Relaxed structures: Ni2CuSn

In Ni2CuSn, every Sn atom was replaced by Ga, In or Sb. Each began in the structure of Ni2CuSn, and the atoms and the lattice relaxed within its symmetry.

Ni2CuSn (P4/mmm), relaxed in SCAN+rVV10 (VASP):
{"group": "P4/mmm", "cell": {"a": 3.772, "c": 3.579}, "sites": [["Cu", "1a", 0, 0, 0], ["Ni", "2e", 0, 0.5, 0.5], ["Sn", "1c", 0.5, 0.5, 0]]}

Ni2CuGa (P4/mmm), relaxed in PBEsol (VASP):
{"group": "P4/mmm", "cell": {"a": 3.659, "c": 3.361}, "sites": [["Cu", "1a", 0, 0, 0], ["Ga", "1c", 0.5, 0.5, 0], ["Ni", "2e", 0, 0.5, 0.5]]}

Ni2CuGa (P4/mmm), relaxed in LDA (GPAW):
{"group": "P4/mmm", "cell": {"a": 3.621, "c": 3.331}, "sites": [["Cu", "1a", 0, 0, 0], ["Ga", "1c", 0.5, 0.5, 0], ["Ni", "2e", 0, 0.5, 0.5]]}

Ni2CuGa (P4/mmm), relaxed in SCAN+rVV10 (VASP):
{"group": "P4/mmm", "cell": {"a": 3.637, "c": 3.351}, "sites": [["Cu", "1a", 0, 0, 0], ["Ga", "1c", 0.5, 0.5, 0], ["Ni", "2e", 0, 0.5, 0.5]]}

Ni2CuIn (P4/mmm), relaxed in PBEsol (VASP):
{"group": "P4/mmm", "cell": {"a": 3.802, "c": 3.536}, "sites": [["Cu", "1a", 0, 0, 0], ["In", "1c", 0.5, 0.5, 0], ["Ni", "2e", 0, 0.5, 0.5]]}

Ni2CuIn (P4/mmm), relaxed in LDA (GPAW):
{"group": "P4/mmm", "cell": {"a": 3.75, "c": 3.497}, "sites": [["Cu", "1a", 0, 0, 0], ["In", "1c", 0.5, 0.5, 0], ["Ni", "2e", 0, 0.5, 0.5]]}

Ni2CuIn (P4/mmm), relaxed in SCAN+rVV10 (VASP):
{"group": "P4/mmm", "cell": {"a": 3.795, "c": 3.511}, "sites": [["Cu", "1a", 0, 0, 0], ["In", "1c", 0.5, 0.5, 0], ["Ni", "2e", 0, 0.5, 0.5]]}

Ni2CuSb (P4/mmm), relaxed in PBEsol (VASP):
{"group": "P4/mmm", "cell": {"a": 3.8, "c": 3.583}, "sites": [["Cu", "1a", 0, 0, 0], ["Ni", "2e", 0, 0.5, 0.5], ["Sb", "1c", 0.5, 0.5, 0]]}

Ni2CuSb (P4/mmm), relaxed in LDA (GPAW):
{"group": "P4/mmm", "cell": {"a": 3.754, "c": 3.541}, "sites": [["Cu", "1a", 0, 0, 0], ["Ni", "2e", 0, 0.5, 0.5], ["Sb", "1c", 0.5, 0.5, 0]]}

Ni2CuSb (P4/mmm), relaxed in SCAN+rVV10 (VASP):
{"group": "P4/mmm", "cell": {"a": 3.791, "c": 3.571}, "sites": [["Cu", "1a", 0, 0, 0], ["Ni", "2e", 0, 0.5, 0.5], ["Sb", "1c", 0.5, 0.5, 0]]}

Ni2CuGa (P4/mmm), held on the lattice of Ni2CuSn, spin-polarized, relaxed in r2SCAN (VASP):
{"group": "P4/mmm", "cell": {"a": 3.793, "c": 3.609}, "sites": [["Cu", "1a", 0, 0, 0], ["Ga", "1c", 0.5, 0.5, 0], ["Ni", "2e", 0, 0.5, 0.5]]}

Ni2CuGa (P4/mmm), held on the lattice of Ni2CuSn, spin-polarized, relaxed in PBEsol (VASP):
{"group": "P4/mmm", "cell": {"a": 3.775, "c": 3.599}, "sites": [["Cu", "1a", 0, 0, 0], ["Ga", "1c", 0.5, 0.5, 0], ["Ni", "2e", 0, 0.5, 0.5]]}

Ni2CuGa (P4/mmm), held on the lattice of Ni2CuSn, spin-polarized, relaxed in LDA (GPAW):
{"group": "P4/mmm", "cell": {"a": 3.732, "c": 3.551}, "sites": [["Cu", "1a", 0, 0, 0], ["Ga", "1c", 0.5, 0.5, 0], ["Ni", "2e", 0, 0.5, 0.5]]}

Ni2CuGa (P4/mmm), held on the lattice of Ni2CuSn, spin-polarized, relaxed in SCAN+rVV10 (VASP):
{"group": "P4/mmm", "cell": {"a": 3.772, "c": 3.579}, "sites": [["Cu", "1a", 0, 0, 0], ["Ga", "1c", 0.5, 0.5, 0], ["Ni", "2e", 0, 0.5, 0.5]]}
